Trigonal Mg2TiNbO6 from first principles

Mg2TiNbO6 was modelled from Mg2ScNbO6 (R3) by replacing Sc by La, then replacing La by Ti.

The geometry is from PBEsol (420 eV cutoff) under symmetry constraints. Values from the machine-learned potential MACE-MPA-0 follow a separate relaxation.

Computing times, on virtual CPUs of a shared AMD EPYC server
Method | k-points | One run
PBEsol | 8×8×8 | 89 s on 1 CPU
r2SCAN | 8×8×8 | 1.9 min on 1 CPU
HSE06 | 8×8×8 | 82 s on 12 CPUs
HISS | 8×8×8 | 81 s on 12 CPUs
MACE-MPA-0 | n/a | under 1 s on 1 CPU
One run is the wall time to compute the 10-atom cell from scratch, at fixed geometry with those k-points, plus any analysis of its bands, orbitals and charges, which differs between methods.

PBEsol often misses the gap of magnetic compounds like this one. The density of states is a broadened average over interpolated bands, and can be 20% or more from the value at the Fermi level itself. The spins were started parallel, and another order may lie lower.

Property | PBEsol | MACE-MPA-0
Formation energy (eV/atom) | −2.812 | −2.876
Spin moment per atom (μB) | 0.10 | n/a
Volume per atom (Å³) | 10.58 | 11.01
Bulk modulus (GPa) | n/a | 166
Density of states at E_F (states/eV per atom) | 0.43 | n/a
Highest phonon at Γ (cm⁻¹) | 650 | 576

It has no band gap in PBEsol, and the states at the Fermi level are mainly Ti d and Nb d.

At 0 K, PBEsol finds no imaginary vibration at the zone centre, though r2SCAN in a DFT program finds it unstable against strain.

The crystal is trigonal (R3). Its primitive cell in POSCAR format:
Mg2TiNbO6
1.0
2.5691 1.4833 4.6264
-2.5691 1.4833 4.6264
0 -2.9666 4.6264
O Mg Ti Nb
6 2 1 1
Direct
0.0798 0.417 0.6836
0.417 0.6836 0.0798
0.6836 0.0798 0.417
0.92 0.5773 0.1849
0.5773 0.1849 0.92
0.1849 0.92 0.5773
0.0032 0.0032 0.0032
0.5044 0.5044 0.5044
0.2941 0.2941 0.2941
0.7948 0.7948 0.7948